La2PtAuGa4Al8 (I4/mmm)

La2PtAuGa4Al8 was derived from LaPdGa2Al4 (P4/mmm) by replacing 50% of the Pd by Pt in an ordered pattern, then replacing Pd by Au.

r2SCAN: meta-GGA DFT, gave the structure
HSE06: hybrid DFT, relaxed for itself
PBEsol: plane-wave DFT, relaxed for itself

Computing times, on virtual CPUs of a shared AMD EPYC server
Method | k-points | One run
r2SCAN | 5×5×5 | 62 s on 1 CPU
PBEsol | 5×5×5 | 32 s on 1 CPU
r2SCAN+rVV10 | 5×5×5 | 49 s on 1 CPU
HSE06 | 5×5×5 | 2.5 min on 8 CPUs
One run is the wall time to compute the 16-atom cell from scratch, at fixed geometry with those k-points, plus any analysis of its bands, orbitals and charges, which differs between methods.

HSE06 tends to make a metal's bands too wide and its moments too large, so a GGA is often nearer to measurement. The density of states is a broadened average over interpolated bands, and can be 20% or more from the value at the Fermi level itself.

The crystal is tetragonal, I4/mmm (No. 139), with a = 6.106 Å, c = 16.424 Å. Its sites are Al 16m (0.245, 0.245, 0.0859); Ga 8g (0, 1/2, 0.1756); Pt 2a (0, 0, 0); Au 2b (0, 0, 1/2); La 4e (0, 0, 0.2522).

Property | Method and value
Formation energy (eV/atom) | r2SCAN gives −0.677, HSE06 gives −0.684, PBEsol gives −0.617
Volume per atom (Å³) | r2SCAN gives 19.14, HSE06 gives 19.19, PBEsol gives 18.86
Bulk modulus (GPa) | r2SCAN gives 96, HSE06 gives 95, PBEsol gives 96
Density of states within 0.4 eV of E_F (states/eV per atom) | r2SCAN gives 0.22, HSE06 gives 0.20, PBEsol gives 0.24
Shear modulus (GPa) | r2SCAN gives 61, HSE06 gives 60, PBEsol gives 55
Debye temperature from elasticity (K) | r2SCAN gives 382, HSE06 gives 380, PBEsol gives 365

It has no band gap in r2SCAN. It has none in HSE06 either. The machine-learned potential PET-OMat-S disagrees on the shear modulus, giving 37 GPa.

At 0 K, PBEsol finds no imaginary vibration at the zone centre, though the machine-learned potential PET-OMat-S finds it unstable, with imaginary vibration in a supercell of 64 atoms (down to 29i cm⁻¹).